Crystal record: InAlGa3BP6 (Cm)

InAlGa3BP6 was derived from InGa4BP6 (Cm; itself made from GaP by substitution) by replacing 25% of the Ga by Al in an ordered pattern.

How was it computed?
VASP relaxed the cell in HSE06, with PBE PAW potentials (B, Al, P, Ga_d, In_d), a 520 eV cutoff, Gaussian smearing of 0.02 eV, 25% exact exchange screened at 0.2 1/Å, and energies, forces and stresses corrected to twice the k-points along each axis by r2SCAN's change. A copy was also relaxed with r2SCAN (VASP) and the machine-learned potential MACE-MPA-0.

Computing times, on virtual CPUs of a shared Intel Xeon server
Method | k-points | One run
HSE06 (VASP) | 3×2×3 | 5.7 min on 8 CPUs
r2SCAN (VASP) | 6×4×6 | 3.8 min on 4 CPUs
r2SCAN-L (VASP) | 6×4×6 | 5.8 min on 2 CPUs
HSEsol (VASP) | 4×2×4 | 6.3 min on 16 CPUs
MACE-MPA-0 | n/a | under 1 s on 1 CPU
One run is the wall time to compute the 12-atom cell from scratch, at fixed geometry with those k-points, plus any analysis of its bands, orbitals and charges, which differs between methods. Semilocal runs correct the energies, forces and stresses of HSE06 (VASP) for a coarse k-mesh, and a single run's time leaves them out.

The formation energy's elemental references include orthorhombic P. The HSE06 k-mesh is coarse, which can put its gap about 0.1 eV off.

Where are the atoms?
The crystal is monoclinic, Cm (No. 8), with a = 19.883 Å, b = 3.799 Å, c = 6.610 Å, β = 109.3°. Its sites are B 2a (0.1670, 0, 0.823); P 2a (0.8699, 0, 0.869), 2a (0.3744, 0, 0.381), 2a (0.2036, 0, 0.568), 2a (0.0596, 0, 0.708), 2a (0.7008, 0, 0.007), 2a (0.5449, 0, 0.227); Al 2a (0.5041, 0, 0.512); Ga 2a (0.3277, 0, 0.666), 2a (0.8288, 0, 0.162), 2a (0.6674, 0, 0.338); In 2a (0.0019, 0, 0.989).

What does the calculation predict?
Property | HSE06 | r2SCAN | MACE-MPA-0
Band gap (eV) | 1.46 | 0.92 | n/a
Formation energy (eV/atom) | −0.341 | −0.362 | −0.255
Volume per atom (Å³) | 19.63 | 19.63 | 20.25
Bulk modulus (GPa) | n/a | n/a | 81

In HSE06 the gap is direct; the valence edge is mainly P p.

What is known of its stability?
At 0 K, MACE-MPA-0 finds no imaginary vibration in a supercell of 48 atoms.